Relaxed structures: Hg4Zn2S3Se3

In Hg4Zn2S3Se3, every Hg atom was replaced by Be or Sn. Each began in the structure of Hg4Zn2S3Se3, and the atoms and the lattice relaxed within its symmetry.

Hg4Zn2S3Se3 (P3m1), relaxed in AM05+U (VASP):
{"group": "P3m1", "cell": {"a": 4.118, "c": 20.484}, "sites": [["Hg", "1a", 0, 0, 0.1622], ["Hg", "1a", 0, 0, 0.8356], ["Hg", "1c", "2/3", "1/3", 0.3449], ["Hg", "1c", "2/3", "1/3", 0.6666], ["S", "1a", 0, 0, 0.6219], ["S", "1a", 0, 0, 0.96], ["S", "1c", "2/3", "1/3", 0.7903], ["Se", "1a", 0, 0, 0.29], ["Se", "1c", "2/3", "1/3", 0.1082], ["Se", "1c", "2/3", "1/3", 0.4731], ["Zn", "1a", 0, 0, 0.5095], ["Zn", "1c", "2/3", "1/3", 0.9892]]}

Hg4Zn2S3Se3 (P3m1), relaxed in GAM (VASP):
{"group": "P3m1", "cell": {"a": 4.264, "c": 21.193}, "sites": [["Hg", "1a", 0, 0, 0.1616], ["Hg", "1a", 0, 0, 0.8343], ["Hg", "1c", "2/3", "1/3", 0.3446], ["Hg", "1c", "2/3", "1/3", 0.6674], ["S", "1a", 0, 0, 0.6231], ["S", "1a", 0, 0, 0.9582], ["S", "1c", "2/3", "1/3", 0.7904], ["Se", "1a", 0, 0, 0.2902], ["Se", "1c", "2/3", "1/3", 0.1082], ["Se", "1c", "2/3", "1/3", 0.4733], ["Zn", "1a", 0, 0, 0.5113], ["Zn", "1c", "2/3", "1/3", 0.9893]]}

Hg4Zn2S3Se3 (P3m1), relaxed in r2SCAN+SOC (our DFT code):
{"group": "P3m1", "cell": {"a": 4.122, "c": 20.59}, "sites": [["Hg", "1a", 0, 0, 0.1628], ["Hg", "1a", 0, 0, 0.8354], ["Hg", "1c", "2/3", "1/3", 0.3448], ["Hg", "1c", "2/3", "1/3", 0.6673], ["S", "1a", 0, 0, 0.6224], ["S", "1a", 0, 0, 0.9592], ["S", "1c", "2/3", "1/3", 0.7903], ["Se", "1a", 0, 0, 0.2899], ["Se", "1c", "2/3", "1/3", 0.1087], ["Se", "1c", "2/3", "1/3", 0.4722], ["Zn", "1a", 0, 0, 0.5094], ["Zn", "1c", "2/3", "1/3", 0.9893]]}

Hg4Zn2S3Se3 (P3m1), relaxed in HISS (our DFT code):
{"group": "P3m1", "cell": {"a": 4.122, "c": 20.422}, "sites": [["Hg", "1a", 0, 0, 0.1624], ["Hg", "1a", 0, 0, 0.8351], ["Hg", "1c", "2/3", "1/3", 0.3433], ["Hg", "1c", "2/3", "1/3", 0.6668], ["S", "1a", 0, 0, 0.6233], ["S", "1a", 0, 0, 0.959], ["S", "1c", "2/3", "1/3", 0.7906], ["Se", "1a", 0, 0, 0.2904], ["Se", "1c", "2/3", "1/3", 0.1099], ["Se", "1c", "2/3", "1/3", 0.4717], ["Zn", "1a", 0, 0, 0.509], ["Zn", "1c", "2/3", "1/3", 0.9902]]}

Hg4Zn2S3Se3 (P3m1), relaxed in LDA (CP2K):
{"group": "P3m1", "cell": {"a": 4.066, "c": 20.322}, "sites": [["Hg", "1a", 0, 0, 0.1626], ["Hg", "1a", 0, 0, 0.8357], ["Hg", "1c", "2/3", "1/3", 0.345], ["Hg", "1c", "2/3", "1/3", 0.6672], ["S", "1a", 0, 0, 0.6224], ["S", "1a", 0, 0, 0.9597], ["S", "1c", "2/3", "1/3", 0.7903], ["Se", "1a", 0, 0, 0.2898], ["Se", "1c", "2/3", "1/3", 0.1082], ["Se", "1c", "2/3", "1/3", 0.4727], ["Zn", "1a", 0, 0, 0.5093], ["Zn", "1c", "2/3", "1/3", 0.9888]]}

Be4Zn2S3Se3 (P3m1), relaxed in PBEsol (our DFT code):
{"group": "P3m1", "cell": {"a": 3.635, "c": 18.064}, "sites": [["Be", "1a", 0, 0, 0.1673], ["Be", "1a", 0, 0, 0.8272], ["Be", "1c", "2/3", "1/3", 0.3317], ["Be", "1c", "2/3", "1/3", 0.6754], ["S", "1a", 0, 0, 0.6399], ["S", "1a", 0, 0, 0.943], ["S", "1c", "2/3", "1/3", 0.7917], ["Se", "1a", 0, 0, 0.2905], ["Se", "1c", "2/3", "1/3", 0.1261], ["Se", "1c", "2/3", "1/3", 0.4539], ["Zn", "1a", 0, 0, 0.513], ["Zn", "1c", "2/3", "1/3", 0.9921]]}

Be4Zn2S3Se3 (P3m1), relaxed in r2SCAN+SOC (our DFT code):
{"group": "P3m1", "cell": {"a": 3.66, "c": 18.176}, "sites": [["Be", "1a", 0, 0, 0.1674], ["Be", "1a", 0, 0, 0.8277], ["Be", "1c", "2/3", "1/3", 0.3319], ["Be", "1c", "2/3", "1/3", 0.6755], ["S", "1a", 0, 0, 0.6393], ["S", "1a", 0, 0, 0.9433], ["S", "1c", "2/3", "1/3", 0.7916], ["Se", "1a", 0, 0, 0.2905], ["Se", "1c", "2/3", "1/3", 0.126], ["Se", "1c", "2/3", "1/3", 0.4541], ["Zn", "1a", 0, 0, 0.5124], ["Zn", "1c", "2/3", "1/3", 0.9921]]}

Be4Zn2S3Se3 (P3m1), relaxed in HISS (our DFT code):
{"group": "P3m1", "cell": {"a": 3.648, "c": 18.124}, "sites": [["Be", "1a", 0, 0, 0.1676], ["Be", "1a", 0, 0, 0.8275], ["Be", "1c", "2/3", "1/3", 0.3317], ["Be", "1c", "2/3", "1/3", 0.6757], ["S", "1a", 0, 0, 0.6397], ["S", "1a", 0, 0, 0.9429], ["S", "1c", "2/3", "1/3", 0.7916], ["Se", "1a", 0, 0, 0.2906], ["Se", "1c", "2/3", "1/3", 0.1264], ["Se", "1c", "2/3", "1/3", 0.4538], ["Zn", "1a", 0, 0, 0.5123], ["Zn", "1c", "2/3", "1/3", 0.992]]}

Be4Zn2S3Se3 (P3m1), relaxed in HSE06 (our DFT code):
{"group": "P3m1", "cell": {"a": 3.659, "c": 18.188}, "sites": [["Be", "1a", 0, 0, 0.1678], ["Be", "1a", 0, 0, 0.8272], ["Be", "1c", "2/3", "1/3", 0.3314], ["Be", "1c", "2/3", "1/3", 0.6759], ["S", "1a", 0, 0, 0.6402], ["S", "1a", 0, 0, 0.9424], ["S", "1c", "2/3", "1/3", 0.7916], ["Se", "1a", 0, 0, 0.2905], ["Se", "1c", "2/3", "1/3", 0.1268], ["Se", "1c", "2/3", "1/3", 0.4532], ["Zn", "1a", 0, 0, 0.5125], ["Zn", "1c", "2/3", "1/3", 0.9921]]}

Sn4Zn2S3Se3 (P3m1), unstable to distortion according to a learned potential, relaxed in PBEsol (our DFT code):
{"group": "P3m1", "cell": {"a": 3.853, "c": 26.962}, "sites": [["S", "1a", 0, 0, 0.6043], ["S", "1a", 0, 0, 0.9787], ["S", "1c", "2/3", "1/3", 0.7888], ["Se", "1a", 0, 0, 0.2891], ["Se", "1c", "2/3", "1/3", 0.0963], ["Se", "1c", "2/3", "1/3", 0.484], ["Sn", "1a", 0, 0, 0.1549], ["Sn", "1a", 0, 0, 0.8417], ["Sn", "1c", "2/3", "1/3", 0.3479], ["Sn", "1c", "2/3", "1/3", 0.6574], ["Zn", "1a", 0, 0, 0.5124], ["Zn", "1c", "2/3", "1/3", 0.9961]]}

Sn4Zn2S3Se3 (P3m1), unstable to distortion according to a learned potential, relaxed in AM05+U (VASP):
{"group": "P3m1", "cell": {"a": 3.85, "c": 28.392}, "sites": [["S", "1a", 0, 0, 0.6026], ["S", "1a", 0, 0, 0.9833], ["S", "1c", "2/3", "1/3", 0.7899], ["Se", "1a", 0, 0, 0.2911], ["Se", "1c", "2/3", "1/3", 0.0955], ["Se", "1c", "2/3", "1/3", 0.4887], ["Sn", "1a", 0, 0, 0.1509], ["Sn", "1a", 0, 0, 0.8399], ["Sn", "1c", "2/3", "1/3", 0.3467], ["Sn", "1c", "2/3", "1/3", 0.6528], ["Zn", "1a", 0, 0, 0.5134], ["Zn", "1c", "2/3", "1/3", 0.9969]]}

Sn4Zn2S3Se3 (P3m1), unstable to distortion according to a learned potential, relaxed in GAM (VASP):
{"group": "P3m1", "cell": {"a": 4.008, "c": 29.0}, "sites": [["S", "1a", 0, 0, 0.6098], ["S", "1a", 0, 0, 0.9795], ["S", "1c", "2/3", "1/3", 0.7917], ["Se", "1a", 0, 0, 0.2916], ["Se", "1c", "2/3", "1/3", 0.0996], ["Se", "1c", "2/3", "1/3", 0.4871], ["Sn", "1a", 0, 0, 0.1528], ["Sn", "1a", 0, 0, 0.8385], ["Sn", "1c", "2/3", "1/3", 0.3452], ["Sn", "1c", "2/3", "1/3", 0.6565], ["Zn", "1a", 0, 0, 0.509], ["Zn", "1c", "2/3", "1/3", 0.9907]]}

Sn4Zn2S3Se3 (P3m1), unstable to distortion according to a learned potential, relaxed in r2SCAN+SOC (our DFT code):
{"group": "P3m1", "cell": {"a": 3.88, "c": 28.581}, "sites": [["S", "1a", 0, 0, 0.604], ["S", "1a", 0, 0, 0.9822], ["S", "1c", "2/3", "1/3", 0.7911], ["Se", "1a", 0, 0, 0.2915], ["Se", "1c", "2/3", "1/3", 0.0961], ["Se", "1c", "2/3", "1/3", 0.4887], ["Sn", "1a", 0, 0, 0.1506], ["Sn", "1a", 0, 0, 0.8402], ["Sn", "1c", "2/3", "1/3", 0.3461], ["Sn", "1c", "2/3", "1/3", 0.6532], ["Zn", "1a", 0, 0, 0.5129], ["Zn", "1c", "2/3", "1/3", 0.9953]]}

Sn4Zn2S3Se3 (P3m1), unstable to distortion according to a learned potential, relaxed in HISS (our DFT code):
{"group": "P3m1", "cell": {"a": 3.873, "c": 29.021}, "sites": [["S", "1a", 0, 0, 0.6052], ["S", "1a", 0, 0, 0.9832], ["S", "1c", "2/3", "1/3", 0.7917], ["Se", "1a", 0, 0, 0.2922], ["Se", "1c", "2/3", "1/3", 0.0978], ["Se", "1c", "2/3", "1/3", 0.4893], ["Sn", "1a", 0, 0, 0.1503], ["Sn", "1a", 0, 0, 0.839], ["Sn", "1c", "2/3", "1/3", 0.345], ["Sn", "1c", "2/3", "1/3", 0.6522], ["Zn", "1a", 0, 0, 0.5114], ["Zn", "1c", "2/3", "1/3", 0.9943]]}

Sn4Zn2S3Se3 (P3m1), unstable to distortion according to a learned potential, relaxed in HSE06 (our DFT code):
{"group": "P3m1", "cell": {"a": 3.897, "c": 29.123}, "sites": [["S", "1a", 0, 0, 0.6052], ["S", "1a", 0, 0, 0.9826], ["S", "1c", "2/3", "1/3", 0.7914], ["Se", "1a", 0, 0, 0.292], ["Se", "1c", "2/3", "1/3", 0.0977], ["Se", "1c", "2/3", "1/3", 0.489], ["Sn", "1a", 0, 0, 0.1505], ["Sn", "1a", 0, 0, 0.8389], ["Sn", "1c", "2/3", "1/3", 0.3451], ["Sn", "1c", "2/3", "1/3", 0.6526], ["Zn", "1a", 0, 0, 0.512], ["Zn", "1c", "2/3", "1/3", 0.9947]]}

Sn4Zn2S3Se3 (P3m1), unstable to distortion according to a learned potential, relaxed in LDA (CP2K):
{"group": "P3m1", "cell": {"a": 3.817, "c": 26.441}, "sites": [["S", "1a", 0, 0, 0.605], ["S", "1a", 0, 0, 0.9771], ["S", "1c", "2/3", "1/3", 0.788], ["Se", "1a", 0, 0, 0.2887], ["Se", "1c", "2/3", "1/3", 0.0959], ["Se", "1c", "2/3", "1/3", 0.4833], ["Sn", "1a", 0, 0, 0.1552], ["Sn", "1a", 0, 0, 0.8421], ["Sn", "1c", "2/3", "1/3", 0.3482], ["Sn", "1c", "2/3", "1/3", 0.6593], ["Zn", "1a", 0, 0, 0.5132], ["Zn", "1c", "2/3", "1/3", 0.9957]]}

Sn4Zn2S3Se3 (P3m1), held on the lattice of Hg4Zn2S3Se3, relaxed in r2SCAN (our DFT code):
{"group": "P3m1", "cell": {"a": 4.131, "c": 20.658}, "sites": [["S", "1a", 0, 0, 0.6205], ["S", "1a", 0, 0, 0.9716], ["S", "1c", "2/3", "1/3", 0.7813], ["Se", "1a", 0, 0, 0.2897], ["Se", "1c", "2/3", "1/3", 0.0957], ["Se", "1c", "2/3", "1/3", 0.4932], ["Sn", "1a", 0, 0, 0.157], ["Sn", "1a", 0, 0, 0.8393], ["Sn", "1c", "2/3", "1/3", 0.3554], ["Sn", "1c", "2/3", "1/3", 0.6587], ["Zn", "1a", 0, 0, 0.5105], ["Zn", "1c", "2/3", "1/3", 0.9788]]}

Sn4Zn2S3Se3 (P3m1), held on the lattice of Hg4Zn2S3Se3, relaxed in PBEsol (our DFT code):
{"group": "P3m1", "cell": {"a": 4.104, "c": 20.458}, "sites": [["S", "1a", 0, 0, 0.6202], ["S", "1a", 0, 0, 0.9743], ["S", "1c", "2/3", "1/3", 0.7826], ["Se", "1a", 0, 0, 0.2887], ["Se", "1c", "2/3", "1/3", 0.0946], ["Se", "1c", "2/3", "1/3", 0.4933], ["Sn", "1a", 0, 0, 0.1566], ["Sn", "1a", 0, 0, 0.8416], ["Sn", "1c", "2/3", "1/3", 0.3559], ["Sn", "1c", "2/3", "1/3", 0.6596], ["Zn", "1a", 0, 0, 0.509], ["Zn", "1c", "2/3", "1/3", 0.9754]]}

Sn4Zn2S3Se3 (P3m1), held on the lattice of Hg4Zn2S3Se3, relaxed in r2SCAN+SOC (our DFT code):
{"group": "P3m1", "cell": {"a": 4.122, "c": 20.591}, "sites": [["S", "1a", 0, 0, 0.6389], ["S", "1a", 0, 0, 0.9628], ["S", "1c", "2/3", "1/3", 0.7694], ["Se", "1a", 0, 0, 0.2934], ["Se", "1c", "2/3", "1/3", 0.0924], ["Se", "1c", "2/3", "1/3", 0.5032], ["Sn", "1a", 0, 0, 0.1561], ["Sn", "1a", 0, 0, 0.8268], ["Sn", "1c", "2/3", "1/3", 0.3603], ["Sn", "1c", "2/3", "1/3", 0.6485], ["Zn", "1a", 0, 0, 0.5248], ["Zn", "1c", "2/3", "1/3", 0.9751]]}

Sn4Zn2S3Se3 (P3m1), held on the lattice of Hg4Zn2S3Se3, relaxed in HSE06 (our DFT code):
{"group": "P3m1", "cell": {"a": 4.153, "c": 20.542}, "sites": [["S", "1a", 0, 0, 0.6269], ["S", "1a", 0, 0, 0.9693], ["S", "1c", "2/3", "1/3", 0.7756], ["Se", "1a", 0, 0, 0.2922], ["Se", "1c", "2/3", "1/3", 0.0953], ["Se", "1c", "2/3", "1/3", 0.4976], ["Sn", "1a", 0, 0, 0.1564], ["Sn", "1a", 0, 0, 0.8348], ["Sn", "1c", "2/3", "1/3", 0.3572], ["Sn", "1c", "2/3", "1/3", 0.6537], ["Zn", "1a", 0, 0, 0.5158], ["Zn", "1c", "2/3", "1/3", 0.9768]]}
